Relaxed structures: Hf4Sb2AsP

Films of Hf4Sb2AsP with (11-20) faces were cut to different thicknesses. Each has the bulk's composition, and bare surfaces. The in-plane lattice was held at the bulk's, and all atoms relaxed.

The (11-20) surface of Hf4Sb2AsP (P-3m1), 3.8 Å film, relaxed in r2SCAN:
16
Lattice="13.1313 0 0 0 6.6715 0 0 0 14.9036" pbc="T T F"
Sb 3.295 0 5.827
Sb 9.836 0 5.827
As 0 3.336 6.28
P 6.566 3.336 6.468
Hf 1.641 1.668 7.452
Hf 4.955 1.668 7.452
Hf 8.177 1.668 7.452
Hf 11.49 1.668 7.452
Hf 1.641 5.004 7.452
Hf 4.955 5.004 7.452
Hf 8.177 5.004 7.452
Hf 11.49 5.004 7.452
P 6.566 0 8.435
As 0 0 8.624
Sb 3.295 3.336 9.077
Sb 9.836 3.336 9.077

The (11-20) surface of Hf4Sb2AsP (P-3m1), 3.8 Å film, relaxed in PBEsol:
16
Lattice="13.0903 0 0 0 6.5943 0 0 0 14.9036" pbc="T T F"
Sb 3.284 0 5.818
Sb 9.806 0 5.818
As 0 3.297 6.282
P 6.545 3.297 6.475
Hf 1.644 1.649 7.452
Hf 4.929 1.649 7.452
Hf 8.162 1.649 7.452
Hf 11.446 1.649 7.452
Hf 1.644 4.946 7.452
Hf 4.929 4.946 7.452
Hf 8.162 4.946 7.452
Hf 11.446 4.946 7.452
P 6.545 0 8.428
As 0 0 8.621
Sb 3.284 3.297 9.086
Sb 9.806 3.297 9.086

The (11-20) surface of Hf4Sb2AsP (P-3m1), 5.7 Å film, relaxed in r2SCAN:
24
Lattice="13.1313 0 0 0 6.6715 0 0 0 16.8072" pbc="T T F"
Sb 9.813 0.862 6.151
Sb 3.318 5.81 6.151
As 0 3.336 6.359
P 6.566 3.336 6.487
Hf 1.447 1.22 6.743
Hf 11.684 5.452 6.743
Hf 5.244 1.2 6.754
Hf 7.888 5.471 6.754
As 0 0 8.404
P 6.566 0 8.404
Hf 8.003 2.014 8.404
Hf 11.609 2.058 8.404
Sb 3.336 2.409 8.404
Sb 9.795 4.263 8.404
Hf 1.522 4.613 8.404
Hf 5.128 4.657 8.404
Hf 1.447 1.22 10.064
Hf 5.244 1.2 10.053
Hf 7.888 5.471 10.053
Hf 11.684 5.452 10.064
P 6.566 3.336 10.32
As 0 3.336 10.448
Sb 9.813 0.862 10.656
Sb 3.318 5.81 10.656

The (11-20) surface of Hf4Sb2AsP (P-3m1), 5.7 Å film, relaxed in PBEsol:
24
Lattice="13.0903 0 0 0 6.5943 0 0 0 16.8072" pbc="T T F"
Sb 9.783 0.892 6.216
Sb 3.307 5.703 6.216
As 0 3.297 6.347
P 6.545 3.297 6.484
Hf 1.436 1.188 6.736
Hf 5.236 1.167 6.743
Hf 7.854 5.427 6.743
Hf 11.655 5.406 6.736
As 0 0 8.404
P 6.545 0 8.404
Hf 7.967 2.023 8.404
Hf 11.588 2.072 8.404
Sb 3.33 2.338 8.404
Sb 9.76 4.256 8.404
Hf 1.502 4.522 8.404
Hf 5.124 4.571 8.404
Hf 1.436 1.188 10.072
Hf 5.236 1.167 10.064
Hf 7.854 5.427 10.064
Hf 11.655 5.406 10.072
P 6.545 3.297 10.323
As 0 3.297 10.46
Sb 9.783 0.892 10.591
Sb 3.307 5.703 10.591

The (11-20) surface of Hf4Sb2AsP (P-3m1), 7.6 Å film, relaxed in r2SCAN:
32
Lattice="13.1313 0 0 0 6.6715 0 0 0 18.7108" pbc="T T F"
Sb 9.798 0.83 6.18
As 0 3.336 6.206
Sb 3.333 5.842 6.18
P 6.566 3.336 6.395
Hf 1.344 1.142 6.811
Hf 5.294 1.161 6.824
Hf 7.837 5.511 6.824
Hf 11.787 5.53 6.811
Hf 11.619 2.14 8.169
Hf 1.513 4.532 8.169
Hf 7.958 2.162 8.315
Hf 5.173 4.509 8.315
Sb 3.298 2.28 8.443
Sb 9.834 4.392 8.443
P 6.566 0 8.599
As 0 0 8.683
As 0 3.336 10.028
P 6.566 3.336 10.111
Sb 9.834 1.056 10.267
Sb 3.298 5.616 10.267
Hf 5.173 1.174 10.396
Hf 7.958 5.498 10.396
Hf 1.513 1.196 10.542
Hf 11.619 5.476 10.542
Hf 7.837 2.175 11.887
Hf 11.787 2.194 11.9
Hf 1.344 4.478 11.9
Hf 5.294 4.497 11.887
P 6.566 0 12.316
As 0 0 12.505
Sb 3.333 2.506 12.531
Sb 9.798 4.166 12.531

The (11-20) surface of Hf4Sb2AsP (P-3m1), 7.6 Å film, relaxed in PBEsol:
32
Lattice="13.0903 0 0 0 6.5943 0 0 0 18.7108" pbc="T T F"
As 0 3.297 6.201
Sb 9.766 0.834 6.262
Sb 3.324 5.76 6.262
P 6.545 3.297 6.4
Hf 1.347 1.138 6.836
Hf 11.744 5.456 6.836
Hf 5.262 1.164 6.863
Hf 7.829 5.431 6.863
Hf 11.605 2.13 8.18
Hf 1.485 4.464 8.18
Hf 7.93 2.136 8.308
Hf 5.161 4.458 8.308
Sb 3.283 2.257 8.482
Sb 9.807 4.337 8.482
P 6.545 0 8.61
As 0 0 8.681
As 0 3.297 10.03
P 6.545 3.297 10.101
Sb 9.807 1.04 10.229
Sb 3.283 5.554 10.229
Hf 5.161 1.161 10.403
Hf 7.93 5.433 10.403
Hf 1.485 1.167 10.531
Hf 11.605 5.427 10.531
Hf 7.829 2.133 11.848
Hf 5.262 4.461 11.848
Hf 11.744 2.159 11.875
Hf 1.347 4.435 11.875
P 6.545 0 12.311
Sb 3.324 2.463 12.449
Sb 9.766 4.132 12.449
As 0 0 12.51

The (11-20) surface of Hf4Sb2AsP (P-3m1), 9.5 Å film, relaxed in r2SCAN:
40
Lattice="13.1313 0 0 0 6.6715 0 0 0 20.6144" pbc="T T F"
Sb 9.8 0.869 6.135
Sb 3.332 5.803 6.135
As 0 3.336 6.23
P 6.566 3.336 6.434
Hf 1.441 1.21 6.732
Hf 11.69 5.462 6.732
Hf 5.251 1.185 6.78
Hf 7.88 5.487 6.78
Hf 11.629 2.099 8.157
Hf 1.502 4.573 8.157
Hf 7.954 2.072 8.28
Hf 5.177 4.599 8.28
As 0 0 8.439
Sb 3.32 2.334 8.434
Sb 9.812 4.338 8.434
P 6.566 0 8.479
Hf 1.423 1.115 10.307
Hf 5.242 1.078 10.307
Sb 9.852 1.1 10.307
As 0 3.336 10.307
P 6.566 3.336 10.307
Sb 3.28 5.571 10.307
Hf 7.889 5.593 10.307
Hf 11.708 5.557 10.307
P 6.566 0 12.135
As 0 0 12.176
Sb 3.32 2.334 12.18
Sb 9.812 4.338 12.18
Hf 7.954 2.072 12.334
Hf 5.177 4.599 12.334
Hf 11.629 2.099 12.458
Hf 1.502 4.573 12.458
Hf 5.251 1.185 13.834
Hf 7.88 5.487 13.834
Hf 1.441 1.21 13.883
Hf 11.69 5.462 13.883
P 6.566 3.336 14.18
As 0 3.336 14.384
Sb 9.8 0.869 14.48
Sb 3.332 5.803 14.48

The (11-20) surface of Hf4Sb2AsP (P-3m1), 9.5 Å film, relaxed in PBEsol:
40
Lattice="13.0903 0 0 0 6.5943 0 0 0 20.6144" pbc="T T F"
Sb 9.767 0.895 6.245
As 0 3.297 6.248
Sb 3.323 5.699 6.245
P 6.545 3.297 6.452
Hf 1.442 1.185 6.75
Hf 11.648 5.409 6.75
Hf 5.231 1.167 6.8
Hf 7.859 5.427 6.8
Hf 11.622 2.123 8.23
Hf 1.469 4.471 8.23
Hf 7.912 2.092 8.336
Hf 5.179 4.502 8.336
As 0 0 8.448
P 6.545 0 8.491
Sb 3.312 2.284 8.467
Sb 9.778 4.31 8.467
Hf 1.411 1.099 10.307
Hf 5.229 1.076 10.307
Sb 9.818 1.102 10.307
As 0 3.297 10.307
P 6.545 3.297 10.307
Sb 3.272 5.492 10.307
Hf 7.862 5.519 10.307
Hf 11.679 5.496 10.307
P 6.545 0 12.124
Sb 3.312 2.284 12.147
Sb 9.778 4.31 12.147
As 0 0 12.167
Hf 7.912 2.092 12.278
Hf 5.179 4.502 12.278
Hf 11.622 2.123 12.385
Hf 1.469 4.471 12.385
Hf 5.231 1.167 13.815
Hf 7.859 5.427 13.815
Hf 1.442 1.185 13.864
Hf 11.648 5.409 13.864
P 6.545 3.297 14.163
Sb 9.767 0.895 14.369
As 0 3.297 14.366
Sb 3.323 5.699 14.369
